Computed properties of HfCo3 (R-3m)

This crystal was built from HfNi3 (R-3m) by replacing Ni by Co.

How was it computed?
Our DFT code relaxed the cell in r2SCAN, with our DFT code's soft PAW datasets, plane waves to 500 eV, Gaussian smearing of 0.1 eV. That geometry also served for LDA (VASP). A copy was also relaxed with PBEsol (our DFT code) and the machine-learned potential PET-OMat-S.

Computing times, on virtual CPUs of a shared Intel Xeon (Granite Rapids) server
Method | k-points | One run
r2SCAN (our DFT code) | 7×7×7 | 2.9 min on 8 CPUs
r2SCAN (VASP) | 7×7×7 | not given
PBEsol (our DFT code) | 7×7×7 | 90 s on 8 CPUs
LDA (VASP) | 7×7×7 | not given
r2SCAN+rVV10 (our DFT code) | 7×7×7 | 1.7 min on 6 CPUs
PET-OMat-S | n/a | under 1 s on 1 CPU
One run is the wall time to compute the 12-atom cell from scratch, at fixed geometry with those k-points, plus any analysis of its bands, orbitals and charges, which differs between methods.

r2SCAN tends to overstate a metal's moments. The density of states is a broadened average over interpolated bands, and can be 20% or more from the value at the Fermi level itself. The spins were started parallel, and another order may lie lower.

Where are the atoms?
data_HfCo3
_symmetry_space_group_name_H-M 'R-3m'
_symmetry_Int_Tables_number 166
_cell_length_a 5.271
_cell_length_b 5.271
_cell_length_c 19.199
_cell_angle_alpha 90
_cell_angle_beta 90
_cell_angle_gamma 120
loop_
_atom_site_label
_atom_site_fract_x
_atom_site_fract_y
_atom_site_fract_z
Co1 0.1807 0.3614 0.1084
Co2 0 0.5 0
Hf1 0 0 0.2147
Hf2 0 0 0

What does the calculation predict?
Property | r2SCAN | PBEsol | PET-OMat-S | LDA
Formation energy (eV/atom) | −0.115 | −0.217 | −0.224 | n/a
Spin moment per atom (μB) | 0.73 | 0.68 | n/a | 0.65
Volume per atom (Å³) | 12.83 | 12.42 | 12.77 | n/a
Bulk modulus (GPa) | n/a | n/a | 156 | n/a
Density of states within 0.4 eV of E_F (states/eV per atom) | 0.85 | 1.35 | n/a | 1.52

It has no band gap in r2SCAN, and the states at the Fermi level are mainly Co d.

What is known of its stability?
At 0 K, PET-OMat-S finds no imaginary vibration in a supercell of 48 atoms.